Relaxed structures: Ti3SnS8

Hydrostatic pressure was applied to Ti3SnS8. The atoms and the lattice relaxed at each pressure.

Ti3SnS8 (P-4m2), at 5 GPa, relaxed in PBE (VASP):
{"group": "P-4m2", "cell": {"a": 4.197, "c": 12.491}, "sites": [["S", "2g", 0, 0.5, 0.1106], ["S", "2g", 0, 0.5, 0.3529], ["S", "2g", 0, 0.5, 0.5916], ["S", "2g", 0, 0.5, 0.8267], ["Sn", "1b", 0.5, 0.5, 0], ["Ti", "1c", 0.5, 0.5, 0.5], ["Ti", "2e", 0, 0, 0.2596]]}

Ti3SnS8 (P-4m2), at 10 GPa, relaxed in PBE (VASP):
{"group": "P-4m2", "cell": {"a": 4.149, "c": 12.207}, "sites": [["S", "2g", 0, 0.5, 0.113], ["S", "2g", 0, 0.5, 0.3547], ["S", "2g", 0, 0.5, 0.5938], ["S", "2g", 0, 0.5, 0.8295], ["Sn", "1b", 0.5, 0.5, 0], ["Ti", "1c", 0.5, 0.5, 0.5], ["Ti", "2e", 0, 0, 0.2591]]}

Ti3SnS8 (P-4m2), at 20 GPa, relaxed in PBE (VASP):
{"group": "P-4m2", "cell": {"a": 4.068, "c": 11.837}, "sites": [["S", "2g", 0, 0.5, 0.1158], ["S", "2g", 0, 0.5, 0.357], ["S", "2g", 0, 0.5, 0.5965], ["S", "2g", 0, 0.5, 0.8329], ["Sn", "1b", 0.5, 0.5, 0], ["Ti", "1c", 0.5, 0.5, 0.5], ["Ti", "2e", 0, 0, 0.2586]]}
